AuInSSe (R3m)

The starting structure is that of HgS (F-43m), with half of the S replaced by Se and Hg replaced by equal parts of Au and In in one ordered arrangement.

We optimised the atoms and lattice with plane-wave PBE+D3(BJ) in VASP, keeping the symmetry.

Computing times, on virtual CPUs of a shared server
Method | k-points | One run
PBE+D3(BJ) (VASP) | 10×10×10 | 1.7 min on 1 CPU
One run is the wall time to compute the 4-atom cell from scratch, at fixed geometry with those k-points, plus any analysis of its bands, orbitals and charges, which differs between methods.

A machine-learned potential finds that this structure, once disturbed, distorts and gains at least 71 meV per atom. The formation energy's elemental references include the S8 molecule.

The crystal is trigonal (R3m). Its primitive cell in fractional coordinates:
a, b, c = 4.192, 4.192, 7.175 Å; α, β, γ = 90°, 106.98°, 120°
S 0.7287 0.8644 0.5931
Se 0.7512 0.3756 0.1268
In 0.9713 0.9857 0.957
Au 0.0487 0.5244 0.5731

In has 1 S at 2.46 and 3 Se at 2.68 Å; Au has 3 S at 2.42 and 1 Se at 3.01 Å.

Formation energy (eV/atom): PBE+D3(BJ) gives −0.262
Volume per atom (Å³): PBE+D3(BJ) gives 25.70

It has no band gap in PBE+D3(BJ).